MgZnSi (P-62m)

MgZnSi was built from MgZnAl (P-62m) by replacing Al by Si.

Our DFT code relaxed the cell in r2SCAN, with our DFT code's soft PAW datasets, plane waves to 500 eV, Gaussian smearing of 0.1 eV. A copy was also relaxed with the hybrid HSE06 (our DFT code) and PBEsol (our DFT code).

Computing times, on virtual CPUs of a shared AMD EPYC server
Method | k-points | One run
r2SCAN (our DFT code) | 5×5×8 | 36 s on 1 CPU
PBEsol (our DFT code) | 5×5×8 | 27 s on 1 CPU
revTPSS (VASP) | 5×5×8 | not given
r2SCAN-L (VASP) | 5×5×8 | not given
HSE06 (our DFT code) | 5×5×8 | 95 s on 4 CPUs
One run is the wall time to compute the 9-atom cell from scratch, at fixed geometry with those k-points, plus any analysis of its bands, orbitals and charges, which differs between methods.

The resistivity is only the part that phonons cause in a perfect, ordered crystal, by the Boltzmann equation with harmonic phonons and no thermal expansion. In tests, half of 74 compounds measured 1.1 to 2 times r2SCAN's value, or 1.2 to 2.1 times PBEsol's, in part from their defects. A quarter measured more, carbides often several times as much, and a few about a third less than was computed. The mean over directions is the inverse of the mean conductivity, and is near a polycrystal's value. HSE06 tends to make a metal's bands too wide and its moments too large, so a GGA is often nearer to measurement.

The crystal is hexagonal (P-62m). Its primitive cell in extended XYZ format, in Å:
9
Lattice="6.7194 0 0 -3.3597 5.8192 0 0 0 3.815" pbc="T T T"
Mg -2.022 3.502 0
Mg 4.043 0 0
Mg 1.338 2.318 0
Si -0.908 1.573 1.907
Si 1.816 0 1.907
Si 2.452 4.246 1.907
Zn 0 0 0
Zn 3.36 1.94 1.907
Zn 0 3.879 1.907

At 0 K, r2SCAN finds no imaginary vibration in a supercell of 108 atoms. In r2SCAN it is unstable against its elements.

Property | r2SCAN | HSE06 | PBEsol
Formation energy (eV/atom) | 0.050 | 0.076 | −0.005
Volume per atom (Å³) | 16.57 | 16.94 | 16.41
Resistivity from phonons at 300 K (mean over directions), in μΩ cm | 15.52 | n/a | 12.98
Bulk modulus (GPa) | n/a | 70 | 74

It has no band gap in r2SCAN. It has none in HSE06 either.